Relaxed structures from a DFT study of Ag on Si's site in SiO2 (P3221)

They can include metastable forms and reference structures, such as a clean host or a free molecule. Learned potentials proposed many of the starting structures, and made any amorphous part.

A periodic cell (AgO48Si23, charge -3), relaxed in r2SCAN:
72
Lattice="-4.9196 -8.521 0 -9.8392 0 0 0 0 -10.8317" pbc="T T T"
Si -13.379 -6.233 -10.791
Si -8.4 -6.235 -10.817
Si -6.182 -1.938 -10.65
O -11.857 -6.122 -10.289
O -9.496 -2.012 -10.289
O -4.645 -1.714 -10.184
O -6.976 -5.889 -10.144
O -2.208 -2.583 -9.801
O -9.357 -6.79 -9.683
O -4.538 -6.461 -9.554
O -7.158 -2.537 -9.514
Si -10.901 -6.887 -9.159
Si -3.595 -2.194 -9.066
O -11.246 -8.403 -9.022
Si -5.987 -6.275 -8.884
Si -8.701 -2.52 -8.931
O -9.206 -4.074 -8.64
O -6.477 -7.696 -8.308
O -4.123 -3.491 -8.281
O -3.356 -1.015 -8.015
O -10.924 -5.859 -7.859
O -6.097 -5.064 -7.809
O -9.104 -1.739 -7.65
Ag -12.767 -8.414 -7.391
Si -10.054 -4.594 -7.356
Si -7.324 -8.52 -7.222
Si -5.15 -3.937 -7.096
O -4.284 -6.843 -6.692
O -11.012 -3.473 -6.648
O -6.037 -2.692 -6.592
O -8.258 -7.502 -6.412
O -9.032 -5.03 -6.163
O -1.547 -0.833 -6.156
O -4.296 -4.459 -5.818
Si -10.91 -2.256 -5.574
Si -3.814 -6.006 -5.471
O -6.489 -0.18 -5.503
Si -8.524 -6.326 -5.365
Si -6.038 -1.652 -5.303
O -12.099 -5.975 -4.923
O -9.48 -2.063 -4.87
O -4.492 -1.707 -4.761
O -7.156 -5.939 -4.595
O -9.607 -6.813 -4.281
O -2.096 -2.635 -4.338
O -4.584 -6.461 -4.087
O -6.951 -2.438 -4.149
Si -11.125 -6.552 -3.779
Si -8.468 -2.293 -3.65
Si -3.512 -2.279 -3.649
Si -6.057 -6.384 -3.497
O -11.665 -7.774 -2.878
O -6.433 -7.846 -2.927
O -8.902 -3.668 -2.92
O -4.17 -3.536 -2.878
O -10.937 -5.347 -2.669
O -8.614 -1.079 -2.569
O -3.334 -1.135 -2.504
O -6.051 -5.309 -2.292
Si -9.971 -4.326 -1.906
Si -7.677 0.001 -1.807
Si -2.442 -0.006 -1.804
Si -5.052 -4.182 -1.69
O -10.946 -3.195 -1.278
O -8.26 -7.387 -1.126
O -13.537 -7.447 -1.036
O -6.004 -3.154 -0.927
O -9.077 -4.979 -0.735
O -3.973 -4.855 -0.688
O -6.73 -0.734 -0.743
O -1.532 -0.677 -0.659
Si -10.958 -2.123 -0.071

A periodic cell (AgO48Si23, charge -1), relaxed in r2SCAN:
72
Lattice="-4.9196 -8.521 0 -9.8392 0 0 0 0 -10.8317" pbc="T T T"
Si -8.54 -6.301 -10.811
Si -3.613 -6.165 -10.825
Si -10.896 -1.933 -10.752
O -11.987 -5.768 -10.268
O -4.652 -1.841 -10.254
O -7.177 -5.975 -10.022
O -9.472 -1.744 -10.027
O -9.656 -6.949 -9.847
O -7.084 -2.751 -9.833
O -2.145 -2.42 -9.671
O -4.655 -6.531 -9.648
Si -11.124 -6.651 -9.197
Si -3.616 -2.189 -9.068
O -11.97 -8.006 -9.033
Si -8.464 -2.546 -9.022
Si -6.063 -6.319 -8.908
O -9.165 -3.958 -8.611
O -4.055 -3.519 -8.279
O -6.5 -7.698 -8.198
O -3.553 -0.952 -8.036
O -10.842 -5.755 -7.865
O -6.004 -5.148 -7.786
O -8.199 -1.876 -7.605
Si -9.987 -4.503 -7.324
Si -7.481 -8.51 -7.216
Ag -7.764 -0.012 -7.222
Si -5.06 -4.013 -7.107
O -13.182 -6.68 -6.839
O -10.917 -3.35 -6.658
O -5.895 -2.76 -6.543
O -8.457 -7.543 -6.382
O -1.575 -0.805 -6.244
O -8.98 -4.983 -6.149
O -4.236 -4.574 -5.831
Si -10.973 -2.182 -5.534
Si -8.519 -6.303 -5.355
Si -3.547 -5.991 -5.42
O -7.023 -0.496 -5.407
Si -6.186 -1.854 -5.223
O -7.044 -6.059 -4.763
O -9.562 -1.966 -4.799
O -11.978 -5.804 -4.657
O -4.724 -1.553 -4.558
O -4.541 -6.761 -4.375
O -2.242 -2.53 -4.417
O -9.541 -6.651 -4.156
O -7.064 -2.727 -4.156
Si -5.975 -6.563 -3.669
Si -8.53 -2.323 -3.61
Si -3.601 -2.217 -3.615
Si -11.013 -6.426 -3.53
O -6.452 -7.96 -3.013
O -4.095 -3.635 -3.033
O -11.535 -7.8 -2.886
O -9.052 -3.663 -2.885
O -5.919 -5.459 -2.497
O -8.495 -1.094 -2.543
O -3.336 -1.201 -2.379
O -10.966 -5.349 -2.328
Si -5.046 -4.253 -1.896
Si -12.498 -8.503 -1.803
Si -7.36 -8.517 -1.795
Si -9.982 -4.242 -1.714
O -6.014 -3.114 -1.317
O -8.281 -7.337 -1.199
O -13.41 -7.38 -1.076
O -10.841 -3.039 -1.089
O -4.13 -4.815 -0.706
O -6.644 -0.697 -0.704
O -9.045 -4.899 -0.588
O -1.505 -0.532 -0.587
Si -6.105 -2.075 -0.085

A periodic cell (AgO48Si23, charge -1, atomic moments summing to 1.8 μB), relaxed in r2SCAN:
72
Lattice="-4.9196 -8.521 0 -9.8392 0 0 0 0 -10.8317" pbc="T T T"
Si -8.506 -6.274 -10.802
Si -13.425 -6.215 -10.801
Si -6.131 -2.056 -10.825
Si -10.924 -1.984 -10.818
O -11.959 -5.994 -10.175
O -4.668 -1.816 -10.192
O -7.102 -5.95 -10.082
O -9.498 -1.802 -10.101
O -9.538 -6.879 -9.727
O -7.113 -2.678 -9.708
O -2.167 -2.492 -9.738
O -4.627 -6.61 -9.638
Si -11.012 -6.717 -9.055
Si -3.6 -2.225 -9.056
Si -8.566 -2.574 -8.998
Si -6.043 -6.346 -8.924
O -11.559 -8.191 -8.71
O -9.236 -4.027 -8.663
O -4.033 -3.573 -8.29
O -6.496 -7.737 -8.248
O -3.486 -1.022 -7.992
O -10.893 -5.747 -7.76
O -6.008 -5.174 -7.804
O -8.546 -1.909 -7.562
Si -10.005 -4.483 -7.304
Si -7.455 -8.513 -7.214
Ag -8.069 0 -7.215
Si -5.076 -4.025 -7.132
O -13.489 -6.619 -6.865
O -5.958 -2.758 -6.672
O -10.931 -3.328 -6.636
O -8.403 -7.482 -6.433
O -1.575 -0.767 -6.18
O -8.962 -4.935 -6.147
O -4.305 -4.484 -5.776
O -6.625 -0.314 -5.728
Si -10.961 -2.161 -5.511
Si -8.517 -6.275 -5.376
Si -3.648 -5.941 -5.435
Si -6.081 -1.789 -5.378
O -9.541 -1.901 -4.801
O -7.082 -5.999 -4.701
O -12.027 -5.845 -4.739
O -4.612 -1.626 -4.697
O -2.175 -2.56 -4.351
O -4.577 -6.696 -4.318
O -7.035 -2.511 -4.263
O -9.577 -6.683 -4.232
Si -6.009 -6.513 -3.613
Si -11.046 -6.446 -3.61
Si -8.499 -2.288 -3.635
Si -3.579 -2.238 -3.627
O -6.481 -7.923 -2.987
O -4.116 -3.605 -2.968
O -11.556 -7.814 -2.924
O -8.966 -3.669 -2.94
O -8.489 -1.108 -2.518
O -5.926 -5.434 -2.417
O -10.946 -5.341 -2.43
O -3.393 -1.163 -2.427
Si -12.488 -8.509 -1.802
Si -7.403 -8.514 -1.799
Si -9.947 -4.254 -1.797
Si -5.027 -4.246 -1.807
O -8.324 -7.356 -1.164
O -10.836 -3.063 -1.181
O -6.017 -3.143 -1.188
O -13.412 -7.386 -1.096
O -4.058 -4.829 -0.654
O -6.653 -0.686 -0.667
O -9.047 -4.912 -0.638
O -1.546 -0.573 -0.617

A periodic cell (AgO48Si23, charge +1, atomic moments summing to 1.8 μB), relaxed in r2SCAN:
72
Lattice="-4.9196 -8.521 0 -9.8392 0 0 0 0 -10.8317" pbc="T T T"
Si -8.502 -6.281 -10.813
Si -10.962 -1.987 -10.818
O -11.968 -5.926 -10.301
O -4.652 -1.753 -10.225
O -7.1 -5.982 -10.086
O -9.515 -1.808 -10.096
O -7.062 -2.695 -9.774
O -9.559 -6.879 -9.732
O -2.17 -2.493 -9.706
O -4.592 -6.594 -9.627
Si -11.038 -6.592 -9.163
Si -8.509 -2.577 -9.103
Si -3.618 -2.207 -9.068
O -11.778 -8.044 -8.867
Si -6.041 -6.394 -8.946
O -9.123 -3.963 -8.543
O -4.132 -3.556 -8.352
O -6.47 -7.799 -8.281
O -3.509 -1.046 -7.957
O -10.939 -5.652 -7.849
O -5.999 -5.264 -7.777
O -8.326 -1.807 -7.658
Si -10.024 -4.443 -7.266
Si -7.458 -8.517 -7.222
Si -5.097 -4.07 -7.171
Ag -7.897 -0.002 -7.228
O -13.166 -6.699 -6.789
O -10.926 -3.244 -6.671
O -6.008 -2.856 -6.598
O -8.434 -7.462 -6.5
O -1.564 -0.713 -6.151
O -9.071 -4.96 -6.079
O -4.209 -4.566 -5.894
O -6.883 -0.483 -5.571
Si -10.97 -2.12 -5.494
Si -8.543 -6.312 -5.377
Si -3.58 -5.943 -5.341
Si -6.121 -1.927 -5.28
O -9.522 -1.929 -4.813
O -7.092 -6.025 -4.745
O -4.65 -1.624 -4.697
O -11.987 -5.819 -4.641
O -4.599 -6.738 -4.38
O -2.192 -2.538 -4.358
O -9.572 -6.779 -4.22
O -7.055 -2.601 -4.149
Si -6.039 -6.54 -3.642
Si -8.554 -2.336 -3.585
Si -3.59 -2.229 -3.625
Si -11.004 -6.508 -3.538
O -11.605 -7.886 -2.96
O -6.497 -7.944 -3.004
O -4.126 -3.635 -3.042
O -9.041 -3.72 -2.929
O -5.938 -5.438 -2.472
O -8.542 -1.151 -2.478
O -3.425 -1.173 -2.414
O -10.907 -5.458 -2.32
Si -5.052 -4.238 -1.869
Si -7.423 -8.518 -1.806
Si -7.623 -0.005 -1.804
Si -9.971 -4.287 -1.741
O -6.001 -3.081 -1.277
O -8.341 -7.34 -1.19
O -10.873 -3.09 -1.155
O -13.46 -7.375 -1.135
O -4.121 -4.808 -0.683
O -9.041 -4.875 -0.561
O -6.692 -0.647 -0.645
O -1.572 -0.576 -0.616
Si -6.09 -2.023 -0.064
Si -3.629 -6.191 -0.028

A periodic cell (AgO48Si23, charge +1, atomic moments summing to 3.6 μB), relaxed in r2SCAN:
72
Lattice="-4.9196 -8.521 0 -9.8392 0 0 0 0 -10.8317" pbc="T T T"
Si -3.607 -6.237 -10.824
O -11.936 -6.009 -10.275
O -6.985 -5.964 -10.211
O -9.544 -1.833 -10.227
O -4.657 -1.745 -10.193
O -9.424 -6.687 -9.689
O -7.1 -2.561 -9.657
O -2.182 -2.525 -9.71
O -4.547 -6.683 -9.586
Si -10.919 -6.535 -9.145
Si -8.604 -2.489 -9.106
Si -3.623 -2.229 -9.05
Si -6.031 -6.442 -8.989
O -11.38 -8.077 -8.779
O -9.163 -3.88 -8.506
O -4.146 -3.59 -8.361
O -6.541 -7.829 -8.348
O -3.511 -1.093 -7.915
O -10.973 -5.595 -7.829
O -6.034 -5.301 -7.829
O -8.739 -1.584 -7.727
Si -7.475 -8.519 -7.224
Si -10.052 -4.395 -7.231
Si -5.127 -4.124 -7.205
Ag -7.621 -0.024 -7.232
O -13.585 -6.914 -6.75
O -10.962 -3.222 -6.605
O -6.049 -2.92 -6.613
O -8.429 -7.426 -6.53
O -9.072 -4.932 -6.077
O -1.615 -0.686 -6.103
O -4.233 -4.645 -5.936
O -6.506 -0.449 -5.637
Si -10.95 -2.072 -5.454
Si -8.544 -6.293 -5.391
Si -3.667 -6.039 -5.347
Si -6.008 -1.983 -5.291
O -9.461 -1.84 -4.863
O -12.017 -5.958 -4.764
O -4.513 -1.82 -4.751
O -7.105 -5.995 -4.73
O -4.628 -6.717 -4.256
O -9.576 -6.787 -4.249
O -7.018 -2.534 -4.164
O -2.067 -2.532 -4.228
Si -11.023 -6.524 -3.597
Si -6.091 -6.514 -3.588
Si -8.528 -2.29 -3.62
Si -3.518 -2.299 -3.566
O -11.59 -7.889 -2.958
O -6.563 -7.929 -2.99
O -9.061 -3.676 -3.006
O -4.084 -3.673 -2.941
O -8.533 -1.144 -2.478
O -10.93 -5.424 -2.42
O -5.985 -5.416 -2.414
O -3.496 -1.166 -2.416
Si -7.496 -8.512 -1.805
Si -9.989 -4.263 -1.823
Si -5.058 -4.255 -1.786
Si -7.608 -0.005 -1.803
O -8.401 -7.322 -1.2
O -10.938 -3.108 -1.216
O -6.02 -3.115 -1.177
O -13.452 -7.382 -1.136
O -9.013 -4.822 -0.657
O -4.13 -4.846 -0.604
O -6.684 -0.646 -0.639
O -1.656 -0.591 -0.619
Si -8.434 -6.197 -0.042
Si -6.11 -2.01 -0.003
Si -1.183 -2.012 -0.036

A periodic cell (AgO48Si23, charge +3, atomic moments summing to 1.7 μB), relaxed in r2SCAN:
72
Lattice="-4.9196 -8.521 0 -9.8392 0 0 0 0 -10.8317" pbc="T T T"
Si -3.752 -6.335 -10.756
Si -10.911 -2.005 -10.75
O -12.087 -5.929 -10.324
O -4.552 -1.889 -10.32
O -6.882 -5.93 -10.242
O -9.454 -1.719 -10.084
O -9.428 -6.1 -9.936
O -6.992 -2.691 -9.812
O -2.076 -2.488 -9.581
O -4.577 -6.644 -9.399
Si -10.895 -6.216 -9.334
Si -8.43 -2.498 -9.156
Si -3.591 -2.275 -9.083
O -10.758 -7.836 -9.026
Si -6.082 -6.339 -8.889
O -9.008 -3.733 -8.35
O -4.102 -3.593 -8.318
O -6.768 -7.638 -8.212
O -3.665 -1.045 -8.017
O -7.792 -0.21 -7.999
O -10.996 -5.397 -7.947
O -6.075 -5.183 -7.75
O -8.127 -1.456 -7.741
Si -7.676 -8.502 -7.228
Si -10.054 -4.278 -7.228
Ag -10.879 -8.275 -7.135
Si -5.105 -4.048 -7.145
O -10.937 -3.074 -6.643
O -5.983 -2.778 -6.6
O -8.892 -7.563 -6.533
O -9.207 -4.983 -6.055
O -1.897 -0.643 -6.051
O -4.226 -4.561 -5.873
Si -1.23 -1.988 -5.452
O -6.572 -0.394 -5.456
Si -8.775 -6.355 -5.358
Si -6.13 -1.959 -5.206
O -7.252 -6.3 -4.861
O -9.629 -1.615 -4.839
Si -3.8 -5.273 -4.524
O -4.688 -1.847 -4.512
O -12.105 -5.669 -4.431
O -2.187 -2.621 -4.292
O -9.764 -6.817 -4.191
O -4.722 -6.529 -4.152
O -7.232 -2.596 -4.247
Si -8.705 -2.241 -3.667
Si -6.258 -6.63 -3.63
Si -3.566 -2.385 -3.526
Si -11.13 -6.489 -3.4
O -4.122 -4.036 -3.208
O -9.371 -3.636 -3.217
O -6.619 -8.061 -2.995
O -11.827 -7.826 -2.882
O -6.307 -5.438 -2.512
O -8.596 -1.251 -2.399
O -3.428 -1.413 -2.259
O -10.843 -5.524 -2.142
Si -5.228 -4.431 -1.882
Si -9.914 -4.247 -1.835
Si -7.711 -0.082 -1.721
Si -2.554 -0.121 -1.741
O -5.896 -3.063 -1.421
O -8.354 -7.413 -1.143
O -8.603 -4.711 -0.987
O -10.784 -3.178 -1.009
O -13.602 -7.597 -0.919
O -4.321 -5.054 -0.737
O -6.633 -0.69 -0.677
O -1.579 -0.632 -0.573
Si -8.257 -6.091 -0.22
Si -6.008 -2.062 -0.142

A periodic cell (AgO48Si23, charge -2, atomic moments summing to 0.9 μB), relaxed in r2SCAN:
72
Lattice="-4.9196 -8.521 0 -9.8392 0 0 0 0 -10.8317" pbc="T T T"
Si -8.498 -6.283 -10.788
Si -13.399 -6.209 -10.79
Si -6.148 -2.063 -10.805
Si -10.914 -1.994 -10.812
O -11.925 -5.973 -10.202
O -4.673 -1.819 -10.197
O -7.102 -5.937 -10.059
O -9.5 -1.809 -10.084
O -2.179 -2.503 -9.755
O -9.522 -6.912 -9.739
O -7.126 -2.691 -9.694
O -4.625 -6.529 -9.628
Si -11.032 -6.822 -9.091
Si -3.602 -2.209 -9.061
Si -8.574 -2.582 -8.966
Si -6.03 -6.288 -8.893
O -11.636 -8.243 -8.844
O -9.248 -4.054 -8.688
O -4.035 -3.528 -8.254
O -6.463 -7.68 -8.201
O -3.452 -0.975 -8.044
O -10.876 -5.826 -7.793
O -6.028 -5.098 -7.792
O -8.586 -1.954 -7.527
Si -10.017 -4.55 -7.343
Ag -13.171 -8.52 -7.215
Si -7.419 -8.515 -7.214
Si -5.093 -3.957 -7.093
O -13.522 -6.568 -6.902
O -10.948 -3.405 -6.646
O -5.946 -2.679 -6.639
O -8.369 -7.532 -6.382
O -8.958 -4.98 -6.185
O -1.543 -0.827 -6.226
O -4.322 -4.456 -5.75
O -6.7 -0.26 -5.593
Si -3.657 -5.93 -5.468
Si -10.946 -2.221 -5.54
Si -8.518 -6.293 -5.372
Si -6.101 -1.682 -5.342
O -12.042 -5.825 -4.75
O -9.539 -1.984 -4.809
O -7.093 -5.993 -4.683
O -4.592 -1.596 -4.69
O -2.174 -2.575 -4.372
O -4.578 -6.691 -4.338
O -9.584 -6.679 -4.23
O -6.999 -2.529 -4.233
Si -5.997 -6.506 -3.618
Si -11.064 -6.437 -3.631
Si -8.472 -2.293 -3.645
Si -3.57 -2.23 -3.642
O -6.453 -7.92 -2.987
O -4.12 -3.582 -2.96
O -11.567 -7.764 -2.875
O -8.919 -3.661 -2.905
O -8.514 -1.077 -2.561
O -10.94 -5.304 -2.472
O -5.909 -5.433 -2.42
O -3.351 -1.166 -2.431
Si -12.508 -8.509 -1.803
Si -7.373 -8.514 -1.8
Si -9.931 -4.256 -1.801
Si -5.014 -4.244 -1.803
O -8.281 -7.352 -1.163
O -10.82 -3.066 -1.179
O -13.435 -7.416 -1.052
O -6.016 -3.182 -1.145
O -4.013 -4.837 -0.687
O -6.661 -0.734 -0.72
O -9.049 -4.935 -0.644
O -1.524 -0.579 -0.615

A periodic cell (AgO48Si23, atomic moments summing to 0.9 μB), relaxed in r2SCAN:
72
Lattice="-4.9196 -8.521 0 -9.8392 0 0 0 0 -10.8317" pbc="T T T"
Si -8.526 -6.287 -10.797
Si -10.928 -1.98 -10.809
O -11.978 -5.938 -10.214
O -4.635 -1.776 -10.215
O -7.124 -5.974 -10.072
O -9.485 -1.799 -10.1
O -9.579 -6.891 -9.725
O -4.62 -6.614 -9.652
O -7.062 -2.674 -9.742
O -2.145 -2.479 -9.701
Si -11.046 -6.634 -9.084
Si -8.508 -2.562 -9.05
Si -3.596 -2.215 -9.059
Si -6.048 -6.38 -8.944
O -11.707 -8.099 -8.745
O -9.16 -3.973 -8.583
O -6.479 -7.782 -8.274
O -4.078 -3.571 -8.337
O -3.498 -1.043 -7.956
O -10.904 -5.68 -7.79
O -5.99 -5.236 -7.795
O -8.402 -1.854 -7.601
Si -9.998 -4.449 -7.27
Ag -13 -8.52 -7.219
Si -7.456 -8.513 -7.216
Si -5.074 -4.06 -7.163
O -13.333 -6.667 -6.834
O -10.91 -3.266 -6.644
O -5.974 -2.828 -6.636
O -8.415 -7.462 -6.472
O -1.554 -0.72 -6.162
O -9.002 -4.935 -6.096
O -4.234 -4.542 -5.853
O -6.786 -0.41 -5.69
Si -10.964 -2.124 -5.493
Si -8.511 -6.288 -5.371
Si -3.587 -5.954 -5.387
Si -6.121 -1.871 -5.345
O -9.536 -1.895 -4.786
O -7.058 -6.02 -4.735
O -11.975 -5.848 -4.703
O -4.658 -1.607 -4.698
O -2.201 -2.528 -4.364
O -4.562 -6.71 -4.329
O -9.545 -6.725 -4.21
O -7.056 -2.568 -4.217
Si -11.005 -6.478 -3.572
Si -6.006 -6.522 -3.624
Si -8.525 -2.311 -3.598
Si -3.601 -2.215 -3.633
O -11.559 -7.86 -2.952
O -6.48 -7.923 -2.983
O -4.122 -3.611 -3.018
O -9.012 -3.691 -2.923
O -8.493 -1.132 -2.483
O -10.928 -5.405 -2.367
O -5.938 -5.421 -2.447
O -3.413 -1.154 -2.426
Si -12.493 -8.511 -1.801
Si -7.412 -8.511 -1.798
Si -9.965 -4.271 -1.757
Si -5.04 -4.229 -1.847
O -8.341 -7.353 -1.168
O -10.86 -3.076 -1.158
O -5.998 -3.088 -1.245
O -13.412 -7.364 -1.126
O -4.096 -4.809 -0.674
O -9.055 -4.897 -0.585
O -6.653 -0.644 -0.642
O -1.557 -0.574 -0.614
Si -3.608 -6.192 -0.005
Si -6.089 -2.027 -0.031

A periodic cell (AgO48Si23, atomic moments summing to 2.7 μB), relaxed in r2SCAN:
72
Lattice="-4.9196 -8.521 0 -9.8392 0 0 0 0 -10.8317" pbc="T T T"
Si -13.424 -6.231 -10.814
Si -6.117 -2.014 -10.815
O -11.927 -6.025 -10.247
O -7.012 -5.955 -10.177
O -9.528 -1.827 -10.221
O -4.66 -1.752 -10.18
O -9.445 -6.742 -9.693
O -7.108 -2.571 -9.653
O -2.18 -2.523 -9.737
O -4.562 -6.648 -9.599
Si -10.938 -6.608 -9.106
Si -8.608 -2.483 -9.071
Si -6.027 -6.403 -8.968
Si -3.608 -2.224 -9.05
O -11.355 -8.128 -8.707
O -9.184 -3.904 -8.546
O -6.514 -7.793 -8.317
O -4.109 -3.578 -8.334
O -3.47 -1.074 -7.934
O -10.957 -5.622 -7.818
O -6.029 -5.246 -7.827
O -8.746 -1.647 -7.682
Si -10.042 -4.414 -7.255
Si -7.449 -8.511 -7.214
Si -5.113 -4.083 -7.177
Ag -7.724 -0.016 -7.215
O -13.588 -6.839 -6.787
O -10.955 -3.248 -6.605
O -6.021 -2.862 -6.622
O -8.4 -7.429 -6.503
O -9.043 -4.926 -6.096
O -1.596 -0.702 -6.106
O -4.258 -4.602 -5.887
O -6.481 -0.381 -5.671
Si -10.943 -2.094 -5.461
Si -8.534 -6.28 -5.384
Si -3.672 -6.028 -5.379
Si -6.014 -1.897 -5.315
O -12.026 -5.934 -4.764
O -9.47 -1.865 -4.843
O -7.102 -5.979 -4.706
O -4.52 -1.755 -4.735
O -4.613 -6.7 -4.254
O -9.577 -6.758 -4.249
O -6.999 -2.515 -4.185
O -2.084 -2.539 -4.247
Si -11.033 -6.499 -3.61
Si -6.067 -6.502 -3.585
Si -8.496 -2.288 -3.624
Si -3.528 -2.281 -3.579
O -6.547 -7.918 -2.989
O -9.007 -3.675 -2.981
O -11.577 -7.858 -2.936
O -4.098 -3.649 -2.945
O -8.518 -1.13 -2.49
O -10.925 -5.39 -2.438
O -5.973 -5.417 -2.395
O -3.464 -1.165 -2.409
Si -12.516 -8.518 -1.799
Si -7.473 -8.504 -1.802
Si -9.97 -4.253 -1.822
Si -5.045 -4.251 -1.781
O -8.381 -7.321 -1.192
O -10.912 -3.085 -1.23
O -6.009 -3.125 -1.155
O -13.448 -7.385 -1.121
O -9.029 -4.841 -0.644
O -4.089 -4.84 -0.62
O -6.673 -0.656 -0.647
O -1.629 -0.578 -0.617
Si -8.455 -6.212 -0.017
Si -10.993 -2.003 -0.037

A periodic cell (AgO48Si23, charge +2, atomic moments summing to 0.9 μB), relaxed in r2SCAN:
72
Lattice="-4.9196 -8.521 0 -9.8392 0 0 0 0 -10.8317" pbc="T T T"
Si -3.73 -6.333 -10.758
Si -10.886 -2.019 -10.75
O -12.075 -5.909 -10.335
O -4.536 -1.883 -10.327
O -6.887 -5.924 -10.239
O -9.438 -1.72 -10.088
O -9.428 -6.126 -9.916
O -6.98 -2.639 -9.773
O -2.069 -2.502 -9.594
O -4.578 -6.634 -9.414
Si -10.896 -6.288 -9.338
O -10.928 -7.905 -9.061
Si -8.412 -2.426 -9.091
Si -3.579 -2.273 -9.09
Si -6.078 -6.332 -8.895
O -8.995 -3.713 -8.355
O -4.102 -3.583 -8.318
O -6.751 -7.632 -8.208
O -10.983 -5.418 -7.966
O -3.634 -1.045 -8.029
O -7.871 -0.121 -7.889
O -6.064 -5.179 -7.752
O -8.245 -1.406 -7.709
Si -10.046 -4.293 -7.26
Si -7.669 -8.496 -7.229
Ag -10.911 -8.306 -7.135
Si -5.108 -4.032 -7.142
O -10.936 -3.098 -6.651
O -5.984 -2.778 -6.587
O -8.877 -7.57 -6.533
O -9.2 -4.991 -6.074
O -1.885 -0.652 -6.062
O -4.218 -4.561 -5.879
Si -1.22 -2.002 -5.469
Si -8.771 -6.362 -5.376
O -6.621 -0.401 -5.42
Si -6.154 -1.929 -5.202
O -7.25 -6.296 -4.86
O -9.627 -1.625 -4.845
Si -3.797 -5.267 -4.527
O -4.697 -1.856 -4.506
O -12.103 -5.664 -4.434
O -2.189 -2.623 -4.308
O -9.753 -6.805 -4.194
O -4.722 -6.524 -4.157
O -7.224 -2.633 -4.237
Si -8.695 -2.252 -3.679
Si -6.258 -6.624 -3.631
Si -3.567 -2.382 -3.539
Si -11.123 -6.486 -3.41
O -4.119 -4.036 -3.206
O -9.387 -3.633 -3.226
O -6.612 -8.053 -2.989
O -11.826 -7.814 -2.882
O -6.296 -5.432 -2.516
O -8.589 -1.249 -2.415
O -3.412 -1.414 -2.268
O -10.842 -5.523 -2.151
Si -5.226 -4.426 -1.876
Si -9.894 -4.26 -1.837
Si -7.706 -0.083 -1.731
Si -2.546 -0.122 -1.733
O -5.893 -3.069 -1.392
O -8.342 -7.425 -1.124
O -8.579 -4.737 -1.023
O -10.762 -3.189 -1.01
O -13.594 -7.597 -0.923
O -4.311 -5.058 -0.744
O -6.621 -0.694 -0.704
O -1.562 -0.648 -0.579
Si -8.281 -6.09 -0.197
Si -6.007 -2.05 -0.121

A periodic cell (AgO48Si23, charge +2, atomic moments summing to 2.7 μB), relaxed in r2SCAN:
72
Lattice="-4.9196 -8.521 0 -9.8392 0 0 0 0 -10.8317" pbc="T T T"
Si -10.997 -2.08 -10.812
O -11.898 -6.03 -10.3
O -9.485 -1.814 -10.274
O -6.927 -6.022 -10.214
O -4.529 -1.708 -10.233
O -6.985 -2.508 -9.754
O -9.39 -6.715 -9.709
O -4.493 -6.626 -9.6
O -2.101 -2.472 -9.565
Si -10.891 -6.559 -9.169
Si -8.47 -2.407 -9.201
Si -5.972 -6.45 -8.985
Si -3.589 -2.184 -9.003
O -11.321 -8.031 -8.587
O -8.994 -3.695 -8.428
O -6.477 -7.847 -8.348
O -4.159 -3.534 -8.334
O -13.381 -8.494 -7.968
O -10.839 -5.517 -7.889
O -8.634 -1.252 -7.865
O -3.553 -1.009 -7.89
O -5.953 -5.353 -7.791
Si -9.988 -4.266 -7.275
Si -7.471 -8.453 -7.237
Si -5.129 -4.108 -7.184
O -10.942 -3.098 -6.709
Ag -10.826 -7.752 -6.572
O -8.417 -7.278 -6.598
O -6.15 -2.981 -6.645
O -9.077 -4.798 -6.049
O -1.702 -0.604 -6.045
O -4.206 -4.563 -5.914
O -7.04 -0.639 -5.705
Si -1.201 -2.032 -5.486
Si -8.598 -6.183 -5.404
Si -6.302 -2.012 -5.35
O -9.637 -1.833 -4.749
O -4.804 -1.778 -4.721
O -7.256 -5.995 -4.578
O -9.82 -6.811 -4.503
Si -3.816 -5.211 -4.528
O -12.123 -5.627 -4.439
O -2.299 -2.607 -4.422
O -7.188 -2.736 -4.208
O -4.725 -6.457 -4.103
Si -3.692 -2.291 -3.708
Si -8.637 -2.359 -3.597
Si -11.096 -6.511 -3.523
Si -6.221 -6.533 -3.475
O -4.191 -3.936 -3.269
O -11.708 -7.911 -3.06
O -6.61 -8.013 -2.996
O -9.222 -3.731 -2.995
O -8.514 -1.258 -2.414
O -3.535 -1.319 -2.439
O -6.179 -5.442 -2.269
O -10.776 -5.644 -2.219
Si -5.111 -4.342 -1.803
Si -7.611 -0.057 -1.835
Si -2.612 -0.116 -1.809
Si -9.957 -4.351 -1.713
O -5.816 -3.017 -1.285
O -8.388 -7.416 -1.191
O -13.454 -7.455 -1.126
O -10.968 -3.281 -1.056
O -4.035 -4.904 -0.767
O -1.669 -0.721 -0.663
O -6.562 -0.596 -0.721
O -8.861 -4.838 -0.633
Si -5.967 -1.935 -0.071
Si -13.392 -6.272 -0.028
Si -8.376 -6.263 -0.043
